Relaxed structures: Fe2Pt3Pd3

Biaxial strain was applied to Fe2Pt3Pd3 in the (001) plane. Positive strain is tensile. The atoms and the rest of the lattice relaxed, so that the only stress is the imposed one.

Fe2Pt3Pd3 (P4mm), +0.8% biaxial strain in the (001) plane, spin-polarized, relaxed in PBEsol (VASP):
{"group": "P4mm", "cell": {"a": 3.871, "c": 7.603}, "sites": [["Fe", "1a", 0, 0, 0.0004], ["Fe", "1a", 0, 0, 0.5002], ["Pd", "1b", 0.5, 0.5, 0.4983], ["Pd", "2c", 0, 0.5, 0.2504], ["Pt", "1b", 0.5, 0.5, 0.0016], ["Pt", "2c", 0, 0.5, 0.7493]]}

Fe2Pt3Pd3 (P4mm), +1.6% biaxial strain in the (001) plane, spin-polarized, relaxed in PBEsol (VASP):
{"group": "P4mm", "cell": {"a": 3.901, "c": 7.525}, "sites": [["Fe", "1a", 0, 0, 0.0003], ["Fe", "1a", 0, 0, 0.5003], ["Pd", "1b", 0.5, 0.5, 0.4982], ["Pd", "2c", 0, 0.5, 0.2505], ["Pt", "1b", 0.5, 0.5, 0.0017], ["Pt", "2c", 0, 0.5, 0.7493]]}

Fe2Pt3Pd3 (P4mm), +2.4% biaxial strain in the (001) plane, spin-polarized, relaxed in PBEsol (VASP):
{"group": "P4mm", "cell": {"a": 3.932, "c": 7.444}, "sites": [["Fe", "1a", 0, 0, 0.0002], ["Fe", "1a", 0, 0, 0.5004], ["Pd", "1b", 0.5, 0.5, 0.4982], ["Pd", "2c", 0, 0.5, 0.2505], ["Pt", "1b", 0.5, 0.5, 0.0018], ["Pt", "2c", 0, 0.5, 0.7492]]}

Fe2Pt3Pd3 (P4mm), +2.4% biaxial strain in the (001) plane, other dimensions held, spin-polarized, relaxed in PBEsol (VASP):
{"group": "P4mm", "cell": {"a": 3.932, "c": 7.679}, "sites": [["Fe", "1a", 0, 0, 0.5014], ["Fe", "1a", 0, 0, 0.9995], ["Pd", "1b", 0.5, 0.5, 0.4989], ["Pd", "2c", 0, 0.5, 0.2499], ["Pt", "1b", 0.5, 0.5, 0.0011], ["Pt", "2c", 0, 0.5, 0.7497]]}
